Relaxed structures: SnGe6Se3Te4

In SnGe6Se3Te4, one Sn atom in 4 was replaced by Al, Cu or In. All runs used one cell of 56 atoms, in which the atoms and the lattice relaxed.

SnGe6Se3Te4 (Cm), relaxed in PBEsol:
{"group": "Cm", "cell": {"a": 7.287, "b": 4.104, "c": 23.537, "beta": 96.7}, "sites": [["Ge", "2a", 0.0044, 0, 0.0049], ["Ge", "2a", 0.0648, 0.5, 0.7074], ["Ge", "2a", 0.1512, 0, 0.4304], ["Ge", "2a", 0.2262, 0.5, 0.1528], ["Ge", "2a", 0.3554, 0.5, 0.5598], ["Ge", "2a", 0.4351, 0, 0.282], ["Se", "2a", 0.0414, 0, 0.2199], ["Se", "2a", 0.1132, 0.5, 0.942], ["Se", "2a", 0.4654, 0, 0.4981], ["Sn", "2a", 0.278, 0, 0.8656], ["Te", "2a", 0.1834, 0, 0.6361], ["Te", "2a", 0.2604, 0.5, 0.3587], ["Te", "2a", 0.3342, 0, 0.0805], ["Te", "2a", 0.3978, 0.5, 0.7829]]}

Al substituting for Sn in SnGe6Se3Te4 (Cm), 1 in 4, relaxed in PBEsol:
56
Lattice="0.001 -8.1813 0.0005 -7.268 -4.0897 -0.1233 -4.1897 0.0019 -23.325" pbc="T T T"
Se -8.825 -8.18 -22.048
Se -5.304 -5.97 -21.863
Se -8.632 -4.089 -21.916
Se -5.306 -2.211 -21.861
Sn -10.246 -10.223 -20.318
Sn -6.623 -8.179 -20.261
Sn -10.246 -6.133 -20.319
Al -6.593 -4.087 -20.344
Te -7.691 -10.331 -18.47
Te -7.691 -6.027 -18.471
Te -4.196 -4.09 -18.389
Te -4.119 -8.181 -18.288
Ge -9.164 -8.178 -16.776
Ge -9.176 -4.088 -16.671
Ge -5.556 -6.119 -16.606
Ge -5.557 -2.058 -16.607
Te -6.657 -8.18 -14.969
Te -3 -6.104 -14.912
Te -6.648 -4.09 -14.925
Te -3 -2.077 -14.912
Ge -8.13 -10.218 -13.215
Ge -4.474 -8.178 -13.174
Ge -8.13 -6.139 -13.215
Ge -4.479 -4.088 -13.137
Se -9.127 -8.181 -11.757
Se -9.132 -4.09 -11.764
Se -5.474 -6.149 -11.704
Se -5.475 -2.031 -11.704
Ge -7.034 -8.179 -10.161
Ge -7.047 -4.088 -10.155
Ge -3.404 -6.142 -10.101
Ge -3.405 -2.036 -10.102
Te -8.055 -10.225 -8.477
Te -8.056 -6.136 -8.478
Te -4.424 -8.181 -8.413
Te -4.427 -4.09 -8.415
Ge -5.918 -10.237 -6.67
Ge -5.919 -6.122 -6.67
Ge -2.289 -8.18 -6.6
Ge -2.306 -4.088 -6.587
Se -6.894 -8.181 -5.191
Se -6.891 -4.091 -5.213
Se -3.262 -6.142 -5.136
Se -3.263 -2.04 -5.136
Ge -4.85 -8.178 -3.577
Ge -1.153 -6.131 -3.562
Ge -4.8 -4.09 -3.619
Ge -1.153 -2.05 -3.562
Te -5.835 -10.272 -1.888
Te -2.165 -8.182 -1.853
Te -5.836 -6.09 -1.888
Te -2.185 -4.091 -1.898
Ge -3.603 -6.119 -0.129
Ge -0.043 -4.09 -0.078
Ge -3.603 -2.059 -0.13
Ge -0.071 -8.178 -0.05

Cu substituting for Sn in SnGe6Se3Te4 (Cm), 1 in 4, relaxed in PBEsol:
56
Lattice="0 -8.1063 0 -7.2941 -4.0532 -0.0914 -4.1034 0 -23.4857" pbc="T T T"
Se -8.758 -8.106 -22.168
Se -8.696 -4.053 -22.159
Se -5.147 -6.077 -22.112
Se -5.147 -2.029 -22.112
Sn -10.232 -10.117 -20.408
Sn -6.548 -8.106 -20.367
Sn -10.232 -6.096 -20.408
Cu -7.703 -4.053 -20.049
Te -7.646 -10.16 -18.493
Te -7.646 -6.053 -18.493
Te -4.141 -4.053 -18.456
Te -4.041 -8.106 -18.409
Ge -9.195 -8.106 -16.856
Ge -5.499 -6.075 -16.675
Ge -9.114 -4.053 -16.721
Ge -5.499 -2.031 -16.675
Te -6.604 -8.106 -15.021
Te -2.93 -6.072 -14.987
Te -6.585 -4.053 -14.99
Te -2.93 -2.034 -14.987
Ge -8.08 -10.129 -13.261
Ge -4.421 -8.106 -13.254
Ge -8.08 -6.083 -13.261
Ge -4.412 -4.053 -13.195
Se -9.076 -8.106 -11.797
Se -5.42 -6.081 -11.766
Se -9.076 -4.053 -11.808
Se -5.42 -2.025 -11.766
Ge -6.988 -8.106 -10.179
Ge -6.99 -4.053 -10.201
Ge -3.341 -6.08 -10.15
Ge -3.341 -2.027 -10.15
Te -8.011 -10.136 -8.518
Te -4.365 -8.106 -8.472
Te -8.011 -6.077 -8.518
Te -4.365 -4.053 -8.472
Ge -5.879 -10.132 -6.684
Ge -5.879 -6.081 -6.684
Ge -2.237 -8.106 -6.621
Ge -2.239 -4.053 -6.633
Se -6.861 -8.106 -5.242
Se -3.21 -6.081 -5.191
Se -6.87 -4.053 -5.241
Se -3.21 -2.025 -5.191
Ge -4.786 -8.106 -3.597
Ge -1.118 -6.087 -3.569
Ge -4.795 -4.053 -3.579
Ge -1.118 -2.019 -3.569
Te -5.803 -10.128 -1.933
Te -2.16 -8.106 -1.909
Te -5.803 -6.085 -1.933
Te -2.163 -4.053 -1.912
Ge -3.619 -6.067 -0.103
Ge -3.619 -2.039 -0.103
Ge -0.043 -8.106 -0.036
Ge -0.041 -4.053 -0.043

In substituting for Sn in SnGe6Se3Te4 (Cm), 1 in 4, relaxed in PBEsol:
56
Lattice="0 -8.1679 0 -7.2534 -4.084 -0.1162 -4.1577 0 -23.5582" pbc="T T T"
Se -8.794 -8.168 -22.264
Se -8.83 -4.084 -22.291
Se -5.177 -6.115 -22.195
Se -5.177 -2.053 -22.195
Sn -10.208 -10.213 -20.481
Sn -10.208 -6.123 -20.481
In -6.579 -4.084 -20.498
Sn -6.597 -8.168 -20.413
Te -7.72 -10.222 -18.509
Te -7.72 -6.114 -18.509
Te -4.116 -4.084 -18.472
Te -4.095 -8.168 -18.446
Ge -9.111 -8.168 -16.89
Ge -5.523 -6.124 -16.699
Ge -9.163 -4.084 -16.741
Ge -5.523 -2.043 -16.699
Te -6.617 -8.168 -15.044
Te -2.995 -6.109 -14.99
Te -6.619 -4.084 -15.038
Te -2.995 -2.059 -14.99
Ge -8.097 -10.207 -13.289
Ge -4.431 -8.168 -13.267
Ge -8.097 -6.129 -13.289
Ge -4.464 -4.084 -13.216
Se -9.097 -8.168 -11.837
Se -5.463 -6.13 -11.791
Se -9.091 -4.084 -11.844
Se -5.463 -2.038 -11.791
Ge -7.004 -8.168 -10.23
Ge -3.391 -6.125 -10.171
Ge -6.999 -4.084 -10.232
Ge -3.391 -2.043 -10.171
Te -8.031 -10.211 -8.556
Te -8.031 -6.125 -8.556
Te -4.411 -8.168 -8.492
Te -4.407 -4.084 -8.493
Ge -5.908 -10.205 -6.721
Ge -2.274 -8.168 -6.665
Ge -5.908 -6.131 -6.721
Ge -2.269 -4.084 -6.661
Se -6.877 -8.168 -5.269
Se -6.883 -4.084 -5.276
Se -3.248 -6.124 -5.217
Se -3.248 -2.044 -5.217
Ge -4.787 -4.084 -3.672
Ge -4.779 -8.168 -3.643
Ge -1.167 -6.132 -3.597
Ge -1.167 -2.035 -3.597
Te -5.81 -10.215 -1.985
Te -5.81 -6.121 -1.985
Te -2.185 -8.168 -1.918
Te -2.185 -4.084 -1.926
Ge -7.268 -8.168 -0.231
Ge -3.649 -6.122 -0.164
Ge -7.257 -4.084 -0.181
Ge -3.649 -2.046 -0.164
